Crystal record: WMoRhAg (Pmmm)

This crystal was built from WMoRhPt (Pmmm) by replacing Pt by Ag.

Structure relaxed by r2SCAN in our DFT code. Relaxed separately: the hybrid HSE06 (our DFT code).

Computing times, on virtual CPUs of a shared AMD EPYC server
Method | k-points | One run
r2SCAN (our DFT code) | 9×9×9 | 42 s on 1 CPU
MS2 (GPAW) | 9×9×9 | not given
HSE06 (our DFT code) | 7×7×7 | 43 s on 2 CPUs
PBEsol+DMFT (w2dynamics) | 12×12×12 | not given
One run is the wall time to compute the 4-atom cell from scratch, at fixed geometry with those k-points, plus any analysis of its bands, orbitals and charges, which differs between methods. DMFT's k-points and times are for primitive cells, which can have fewer atoms, and one run covers its bands and all the iterations of its loop.

A machine-learned potential finds that this structure, once disturbed, distorts and gains at least 16 meV per atom. The plasma energy is the unscreened one, from the bands' slopes on the Fermi surface, which was sampled on a fine grid of its own, and not on the k-mesh. It is not the plasmon's energy, which is shifted by transitions between bands. Among metals that have been measured, Drude fits to optical data mostly come within 10% of such values for simple and noble metals. They are up to about 40% lower for transition metals and their compounds, and lower still for strongly correlated ones. The mean over directions is a root mean square. Spin-orbit coupling can matter with W: in tests on metals with 5d elements, it lowered the plasma energy by 5% typically and 17% at most. The product ρλ of resistivity and mean free path follows from the Fermi surface alone, which was sampled on a fine grid of its own, and not on the k-mesh. It assumes one mean free path λ for all electrons, and gives neither ρ nor λ by itself. The smaller it is, the less resistivity a thin film's or wire's surfaces add. As a guide to real films it is rough: among metals that have been measured, fits to resistivity against thickness match it for some, and are larger for most, at times tenfold. The mean over directions is a harmonic one. Spin-orbit coupling can matter with W: in tests on W and Pt, it raised ρλ by 10 to 25%. HSE06 tends to make a metal's bands too wide and its moments too large, so a GGA is often nearer to measurement.

data_WMoRhAg
_symmetry_space_group_name_H-M 'Pmmm'
_symmetry_Int_Tables_number 47
_cell_length_a 3.743
_cell_length_b 3.933
_cell_length_c 4.145
_cell_angle_alpha 90
_cell_angle_beta 90
_cell_angle_gamma 90
loop_
_atom_site_label
_atom_site_fract_x
_atom_site_fract_y
_atom_site_fract_z
Mo1 0.5 0.5 0
Rh1 0.5 0 0.5
W1 0 0 0
Ag1 0 0.5 0.5

At 0 K, r2SCAN finds no imaginary vibration at the zone centre, though the machine-learned potential MACE-MPA-0 finds it unstable, with imaginary vibration in a supercell of 32 atoms (down to 54i cm⁻¹). In r2SCAN it is unstable against its elements.

Formation energy (eV/atom): r2SCAN gives 0.359, HSE06 gives 0.402
Volume per atom (Å³): r2SCAN gives 15.26, HSE06 gives 15.10
Drude plasma energy (mean over directions), in eV: r2SCAN gives 5.54
Resistivity times mean free path, ρλ (mean over directions), in 10⁻¹⁶ Ω m²: r2SCAN gives 7.95

It has no band gap in r2SCAN, and the states at the Fermi level are mainly Mo d, Rh d and W d. It has none in HSE06 either. Dynamical mean-field theory (PBEsol+DMFT in w2dynamics; U = 3.2 eV and J = 0.53 eV on Mo d; U = 4.5 eV and J = 0.67 eV on Rh d) describes the paramagnet at 600 K. Such results depend on U and J. The paramagnet is a Fermi liquid. It has a mass enhancement of 1.1 and no large unscreened d moment.